Relaxed structures: FeNi2O3

Biaxial strain was applied to FeNi2O3 in the (10-10) plane. Positive strain is tensile. Indices refer to the conventional cell of the ordered crystal (P-3m1). On the cubic axes of the simpler crystal in which Fe and Ni aren't told apart, (10-10) is of the type {211}. The atoms and the rest of the lattice relaxed, so that the only stress is the imposed one.

FeNi2O3 (P-3m1), -0.8% biaxial strain in the (10-10) plane, spin-polarized, not the ground state, relaxed in PBEsol (VASP):
{"group": "C2/m", "cell": {"a": 5.151, "b": 2.915, "c": 7.21, "beta": 90.13}, "sites": [["Fe", "2a", 0, 0, 0], ["Ni", "4i", 0.1657, 0.5, 0.339], ["O", "2c", 0, 0, 0.5], ["O", "4i", 0.1694, 0.5, 0.8316]]}

FeNi2O3 (P-3m1), +0.8% biaxial strain in the (10-10) plane, spin-polarized, not the ground state, relaxed in PBEsol (VASP):
{"group": "C2/m", "cell": {"a": 5.033, "b": 2.962, "c": 7.327, "beta": 90.01}, "sites": [["Fe", "2a", 0, 0, 0], ["Ni", "4i", 0.1672, 0.5, 0.661], ["O", "2c", 0, 0, 0.5], ["O", "4i", 0.1642, 0.5, 0.1681]]}

FeNi2O3 (P-3m1), +1.6% biaxial strain in the (10-10) plane, spin-polarized, not the ground state, relaxed in PBEsol (VASP):
{"group": "C2/m", "cell": {"a": 4.983, "b": 2.986, "c": 7.385, "beta": 90.09}, "sites": [["Fe", "2a", 0, 0, 0], ["Ni", "4i", 0.1674, 0.5, 0.339], ["O", "2c", 0, 0, 0.5], ["O", "4i", 0.1627, 0.5, 0.8323]]}

FeNi2O3 (P-3m1), +1.6% biaxial strain in the (10-10) plane, other dimensions held, spin-polarized, not the ground state, relaxed in PBEsol (VASP):
{"group": "C2/m", "cell": {"a": 5.09, "b": 2.986, "c": 7.385, "beta": 90.0}, "sites": [["Fe", "2a", 0, 0, 0], ["Ni", "4i", 0.1671, 0.5, 0.3387], ["O", "2c", 0, 0, 0.5], ["O", "4i", 0.1646, 0.5, 0.8327]]}
